Computed properties of Hf2Ti3NbN6 (C2/m)

The starting structure is that of TiN (Fm-3m), with 1/3 of the Ti replaced by Hf and 1/6 of the Ti replaced by Nb in one ordered arrangement.

VASP relaxed the cell in r2SCAN, with PBE PAW potentials (N, Ti_sv, Nb_sv, Hf_pv), a 520 eV cutoff, Gaussian smearing of 0.1 eV. A copy was also relaxed with PBEsol (VASP) and the machine-learned potential PET-MAD-S 1.6.

Computing times, on virtual CPUs of a shared Intel Xeon server
Method | k-points | One run
r2SCAN (VASP) | 10×6×10 | 4 min on 8 CPUs
PBEsol (VASP) | 10×6×10 | 2.7 min on 6 CPUs
PET-MAD-S 1.6 | n/a | under 1 s on 1 CPU
One run is the wall time to compute the 12-atom cell from scratch, at fixed geometry with those k-points, plus any analysis of its bands, orbitals and charges, which differs between methods.

The density of states is a broadened average over interpolated bands, and can be 20% or more from the value at the Fermi level itself.

The crystal is monoclinic (C2/m). Its primitive cell in fractional coordinates:
a, b, c = 3.1, 5.35, 8.19 Å; α, β, γ = 70.8°, 100.91°, 90°
N 0.9173 0.2483 0.8345
N 0.4158 0.7543 0.8316
N 0.5842 0.2457 0.1684
N 0.7513 0.7425 0.5025
N 0.0827 0.7517 0.1655
N 0.2487 0.2575 0.4975
Ti 0.3354 0.4962 0.6708
Ti 0.5 0 0
Ti 0.6646 0.5038 0.3292
Nb 0 0.5 0
Hf 0.835 0.0042 0.6699
Hf 0.165 0.9958 0.3301

At 0 K, PET-MAD-S 1.6 finds it unstable, with imaginary vibration at the zone centre (down to 103i cm⁻¹).

Property | r2SCAN | PBEsol | PET-MAD-S 1.6
Formation energy (eV/atom) | −1.842 | −1.829 | −1.821
Volume per atom (Å³) | 10.47 | 10.25 | 10.50
Bulk modulus (GPa) | n/a | n/a | 241
Density of states within 0.4 eV of E_F (states/eV per atom) | 0.40 | 0.40 | n/a

It has no band gap in r2SCAN.